Relaxed structures from a DFT study of Sn on In's site in In2O3 (Ia-3); S6-symmetric In site

They can include metastable forms, forms that only their symmetry keeps from distorting, and reference structures, such as a clean host or a free molecule. Many lattices were held, and may come from another functional.

A supercell with the defect (31 In, 48 O and 1 Sn atoms, charge +1), relaxed in r2SCAN:
80
Lattice="0 0 -10.1756 0 10.1756 0 10.1756 0 0" pbc="T T T"
In 7.624 2.203 -10.172
In 2.549 2.896 -10.158
O 8.803 8.871 -9.283
O 3.677 1.352 -9.21
O 6.522 3.749 -9.201
O 1.422 6.461 -9.2
O 9.283 1.373 -8.87
O 6.461 0.975 -8.754
O 0.966 3.677 -8.824
O 8.827 6.088 -8.759
O 6.058 6.527 -8.839
O 4.088 8.759 -8.827
O 1.305 9.283 -8.803
O 3.744 4.124 -8.743
In 5.095 2.555 -7.97
In 0.003 7.624 -7.972
In 2.896 0.018 -7.627
In 2.206 5.095 -7.621
In 7.289 5.1 -7.63
In 7.972 10.172 -7.623
In 0.018 2.549 -7.28
In 5.076 7.63 -7.289
O 1.351 0.966 -6.499
O 8.839 4.117 -6.527
O 3.743 6.064 -6.509
O 9.2 8.754 -6.461
O 6.427 9.202 -6.522
O 4.124 1.432 -6.432
O 6.064 3.667 -6.432
O 0.974 6.522 -6.427
O 8.759 1.349 -6.088
O 1.432 3.744 -6.052
O 6.509 6.433 -6.064
O 3.649 8.839 -6.058
In 0 0 -5.088
In 5.088 0 -5.088
In 2.555 2.206 -5.081
In 7.63 2.886 -5.099
In 0 5.088 -5.088
In 5.088 5.088 -5.088
In 2.546 7.29 -5.076
In 7.621 7.97 -5.095
O 6.527 1.337 -4.117
O 3.666 3.743 -4.111
O 8.743 6.432 -4.124
O 1.416 8.827 -4.088
O 3.749 0.974 -3.654
O 0.975 1.422 -3.715
O 9.201 3.654 -3.749
O 6.432 4.112 -3.666
O 4.111 6.51 -3.743
O 6.052 8.744 -3.744
O 8.824 9.21 -3.677
O 1.337 6.059 -3.649
In 5.099 2.546 -2.886
In 10.158 7.627 -2.896
In 2.203 0.004 -2.552
In 7.969 5.081 -2.554
In 2.886 5.077 -2.546
In 7.28 10.158 -2.549
In 10.172 2.552 -2.203
In 5.081 7.621 -2.206
O 8.87 0.893 -1.373
O 1.349 4.088 -1.416
O 6.432 6.052 -1.432
O 9.21 6.499 -1.351
O 3.714 9.201 -1.422
O 6.087 1.417 -1.349
O 4.117 3.649 -1.337
O 0.892 8.803 -1.305
O 8.754 3.715 -0.975
O 3.654 6.427 -0.974
O 6.499 8.825 -0.966
O 1.372 1.305 -0.893
Sn 0 0 0
In 5.088 0 0
In 0 5.088 0
In 5.088 5.088 0
In 7.627 7.28 -0.018
In 2.552 7.973 -0.003

A supercell with the defect (63 In, 96 O and 1 Sn atoms, charge +1), relaxed in r2SCAN:
160
Lattice="-10.1756 -10.1756 0 -10.1756 0 -10.1756 0 -10.1756 -10.1756" pbc="T T T"
O -11.545 -11.481 -19.457
O -14.286 -13.829 -19.012
O -16.607 -16.23 -18.918
In -13.062 -15.258 -17.809
In -12.378 -10.181 -17.798
In -15.269 -12.723 -17.463
In -10.158 -7.63 -17.455
O -16.608 -14.289 -16.687
O -13.919 -11.151 -16.694
O -8.827 -9.211 -16.691
O -16.231 -18.919 -16.607
O -14.289 -16.686 -16.608
O -11.15 -11.6 -16.64
O -11.596 -8.83 -16.264
O -18.918 -16.607 -16.23
O -13.839 -13.919 -16.237
In -12.723 -17.464 -15.27
In -15.264 -15.264 -15.264
In -17.809 -13.062 -15.258
In -12.725 -12.381 -15.264
In -10.172 -10.178 -15.265
In -7.626 -7.974 -15.256
O -13.829 -19.012 -14.286
O -16.686 -16.608 -14.289
O -11.601 -13.919 -14.295
O -8.753 -11.523 -14.294
O -13.832 -8.834 -14.3
O -11.151 -16.694 -13.919
O -16.237 -13.839 -13.919
O -14.295 -11.601 -13.919
O -11.522 -11.148 -13.855
O -9.205 -8.752 -13.922
O -11.145 -6.518 -13.924
O -13.919 -16.237 -13.839
O -19.012 -14.286 -13.829
O -8.834 -14.3 -13.832
O -6.427 -9.206 -13.833
In -15.258 -17.809 -13.062
In -10.176 -12.723 -13.062
In -17.464 -15.269 -12.723
In -12.381 -15.264 -12.725
In -13.062 -10.176 -12.723
In -7.975 -10.178 -12.718
In -2.897 -10.194 -12.722
In -12.377 -5.095 -12.725
In -10.181 -17.798 -12.378
In -15.264 -12.725 -12.381
In -5.095 -12.725 -12.377
In -10.174 -7.633 -12.376
O -8.829 -16.264 -11.596
O -13.919 -14.295 -11.601
O -16.64 -11.15 -11.6
O -6.429 -11.147 -11.599
O -11.52 -9.207 -11.604
O -8.828 -6.057 -11.598
O -11.481 -19.457 -11.546
O -11.148 -13.855 -11.523
O -9.206 -11.604 -11.52
O -19.456 -11.545 -11.481
O -14.294 -8.753 -11.523
O -4.087 -8.756 -11.522
O -6.051 -6.519 -11.517
O -11.14 -3.66 -11.524
O -11.6 -16.64 -11.15
O -16.694 -13.919 -11.151
O -6.518 -13.924 -11.145
O -13.854 -11.522 -11.148
O -3.66 -11.524 -11.14
O -8.747 -8.831 -11.145
O -11.599 -6.429 -11.147
In -7.63 -17.454 -10.158
In -10.178 -15.265 -10.172
In -12.723 -13.062 -10.176
In -17.798 -12.378 -10.181
In -7.633 -12.376 -10.174
In -15.265 -10.172 -10.178
In -10.176 -10.176 -10.176
In -5.086 -10.179 -10.173
In -12.718 -7.975 -10.178
In -2.553 -7.973 -10.17
In -7.628 -7.289 -10.175
In -10.173 -5.086 -10.179
In -5.088 -5.088 -10.176
In -12.722 -2.897 -10.194
O -8.752 -13.922 -9.204
O -11.604 -11.52 -9.207
O -16.691 -8.827 -9.211
O -6.497 -8.829 -9.203
O -13.833 -6.427 -9.206
O -3.657 -6.432 -9.2
O -8.751 -3.711 -9.201
O -0.895 -8.806 -8.87
O -9.211 -16.691 -8.827
O -11.523 -14.294 -8.753
O -14.3 -13.832 -8.834
O -16.264 -11.596 -8.829
O -6.057 -11.599 -8.829
O -13.923 -9.204 -8.752
O -3.711 -9.201 -8.751
O -11.145 -8.747 -8.831
O -9.203 -6.497 -8.829
O -6.432 -6.056 -8.75
O -11.522 -4.087 -8.756
O -8.87 -0.894 -8.806
O -8.831 -11.145 -8.747
In -10.178 -12.718 -7.975
In -15.256 -7.626 -7.974
In -5.088 -7.626 -7.97
In -10.17 -2.553 -7.974
In -7.975 -15.256 -7.626
In -17.454 -10.158 -7.63
In -12.376 -10.174 -7.633
In -7.289 -10.175 -7.628
In -7.97 -5.088 -7.626
In -2.888 -5.082 -7.629
In -10.175 -7.628 -7.289
In -5.093 -2.542 -7.289
O -13.924 -11.145 -6.518
O -8.829 -9.203 -6.497
O -11.517 -6.051 -6.519
O -1.339 -6.065 -6.522
O -6.433 -4.114 -6.512
O -9.206 -13.833 -6.427
O -11.147 -11.599 -6.429
O -6.056 -8.75 -6.432
O -4.114 -6.512 -6.432
O -9.201 -3.657 -6.432
O -6.519 -11.517 -6.051
O -11.598 -8.829 -6.057
O -8.75 -6.432 -6.056
O -3.665 -3.743 -6.062
O -6.522 -1.339 -6.065
In -12.725 -12.377 -5.095
In -10.179 -10.173 -5.086
In -5.088 -10.176 -5.088
In -7.627 -7.97 -5.088
In -2.542 -7.289 -5.093
In -10.176 -5.088 -5.088
In -5.087 -5.087 -5.087
In 0 -5.088 -5.088
In -7.629 -2.888 -5.082
In -5.088 0 -5.088
O -8.756 -11.522 -4.087
O -6.512 -6.433 -4.114
O -1.433 -3.745 -4.121
O -11.524 -11.14 -3.66
O -6.432 -9.201 -3.657
O -9.202 -8.751 -3.711
O -3.743 -6.062 -3.665
O -6.062 -3.665 -3.743
O -4.121 -1.433 -3.744
In -10.194 -12.722 -2.897
In -5.082 -7.629 -2.888
In -7.973 -10.17 -2.553
In -7.289 -5.093 -2.542
O -3.745 -4.121 -1.433
O -6.065 -6.522 -1.339
O -8.806 -8.87 -0.895
In -5.088 -5.088 0
Sn 0 0 0

A supercell with the defect (31 In, 48 O and 1 Sn atoms, charge +1), relaxed in HSE06:
80
Lattice="0 0 -10.1514 0 10.1514 0 10.1514 0 0" pbc="T T T"
In 7.605 2.196 -10.149
In 2.543 2.89 -10.133
O 8.784 8.85 -9.261
O 3.67 1.349 -9.186
O 6.505 3.738 -9.178
O 1.417 6.448 -9.178
O 9.261 1.367 -8.85
O 0.965 3.67 -8.802
O 6.045 6.51 -8.817
O 4.076 8.74 -8.805
O 1.301 9.261 -8.784
O 6.448 0.974 -8.734
O 3.734 4.112 -8.724
O 8.805 6.075 -8.74
In 5.083 2.549 -7.952
In 0.002 7.605 -7.955
In 2.89 0.019 -7.608
In 2.2 5.083 -7.603
In 7.271 5.087 -7.612
In 7.955 10.149 -7.605
In 0.019 2.543 -7.261
In 5.065 7.612 -7.271
O 1.349 0.965 -6.481
O 8.817 4.106 -6.51
O 3.733 6.051 -6.493
O 6.413 9.178 -6.505
O 4.112 1.427 -6.417
O 6.051 3.659 -6.418
O 0.973 6.505 -6.413
O 9.177 8.734 -6.448
O 8.74 1.347 -6.075
O 6.493 6.418 -6.051
O 1.427 3.734 -6.039
O 3.641 8.817 -6.045
In 0 0 -5.076
In 5.076 0 -5.076
In 2.549 2.2 -5.068
In 7.612 2.881 -5.087
In 0 5.076 -5.076
In 5.076 5.076 -5.076
In 2.54 7.271 -5.064
In 7.603 7.952 -5.083
O 6.51 1.334 -4.106
O 3.658 3.733 -4.1
O 8.724 6.417 -4.112
O 1.411 8.805 -4.076
O 0.974 1.417 -3.704
O 9.178 3.646 -3.738
O 6.418 4.1 -3.659
O 4.1 6.493 -3.733
O 6.039 8.724 -3.734
O 8.802 9.186 -3.67
O 3.738 0.973 -3.646
O 1.334 6.045 -3.641
In 5.087 2.54 -2.881
In 10.133 7.608 -2.89
In 2.196 0.003 -2.546
In 2.881 5.065 -2.54
In 7.952 5.068 -2.549
In 7.261 10.133 -2.543
In 10.149 2.546 -2.196
In 5.068 7.603 -2.2
O 8.85 0.89 -1.368
O 1.347 4.076 -1.411
O 6.417 6.039 -1.427
O 3.704 9.177 -1.417
O 6.075 1.411 -1.347
O 4.106 3.641 -1.334
O 9.186 6.481 -1.349
O 0.89 8.784 -1.301
O 8.734 3.704 -0.974
O 3.646 6.413 -0.973
O 6.481 8.802 -0.965
O 1.368 1.301 -0.89
Sn 0 0 0
In 5.076 0 0
In 0 5.076 0
In 5.076 5.076 0
In 7.608 7.261 -0.019
In 2.546 7.955 -0.002

A supercell with the defect (31 In, 48 O and 1 Sn atoms, charge +1), relaxed in PBEsol:
80
Lattice="0 0 -10.1698 0 10.1698 0 10.1698 0 0" pbc="T T T"
In 7.619 2.201 -10.167
In 2.548 2.897 -10.151
O 8.794 8.863 -9.272
O 3.675 1.351 -9.203
O 6.516 3.746 -9.195
O 1.42 6.456 -9.194
O 9.272 1.375 -8.863
O 0.967 3.675 -8.819
O 8.822 6.084 -8.756
O 6.056 6.521 -8.833
O 4.086 8.756 -8.822
O 1.306 9.272 -8.794
O 6.456 0.976 -8.75
O 3.742 4.121 -8.739
In 5.092 2.553 -7.967
In 0.003 7.619 -7.969
In 2.897 0.018 -7.622
In 2.203 5.092 -7.617
In 7.284 5.096 -7.625
In 7.969 10.167 -7.619
In 0.018 2.548 -7.273
In 5.074 7.625 -7.284
O 1.351 0.967 -6.495
O 8.833 4.113 -6.521
O 3.741 6.062 -6.504
O 9.194 8.75 -6.456
O 6.423 9.195 -6.516
O 4.121 1.431 -6.428
O 6.062 3.666 -6.429
O 0.975 6.516 -6.424
O 8.756 1.348 -6.084
O 6.504 6.429 -6.062
O 3.649 8.833 -6.056
O 1.431 3.742 -6.049
In 0 0 -5.085
In 5.085 0 -5.085
In 2.553 2.203 -5.078
In 7.625 2.886 -5.096
In 0 5.085 -5.085
In 5.085 5.085 -5.085
In 2.544 7.284 -5.074
In 7.617 7.967 -5.092
O 6.521 1.336 -4.113
O 3.666 3.741 -4.108
O 8.739 6.428 -4.121
O 1.414 8.822 -4.086
O 3.746 0.975 -3.654
O 0.976 1.42 -3.714
O 9.195 3.654 -3.746
O 6.429 4.108 -3.666
O 4.108 6.504 -3.741
O 6.049 8.739 -3.742
O 8.819 9.203 -3.675
O 1.336 6.056 -3.649
In 5.096 2.544 -2.886
In 10.151 7.622 -2.897
In 2.201 0.003 -2.551
In 7.967 5.078 -2.553
In 2.886 5.074 -2.544
In 7.273 10.152 -2.548
In 10.167 2.551 -2.201
In 5.078 7.617 -2.203
O 8.863 0.898 -1.375
O 1.348 4.086 -1.414
O 6.428 6.049 -1.431
O 9.203 6.495 -1.351
O 3.714 9.194 -1.42
O 6.084 1.414 -1.348
O 4.113 3.649 -1.336
O 0.898 8.794 -1.306
O 8.75 3.714 -0.976
O 3.654 6.424 -0.975
O 6.495 8.819 -0.967
O 1.375 1.306 -0.898
Sn 0 0 0
In 5.085 0 0
In 0 5.085 0
In 5.085 5.085 0
In 7.622 7.273 -0.018
In 2.551 7.969 -0.003
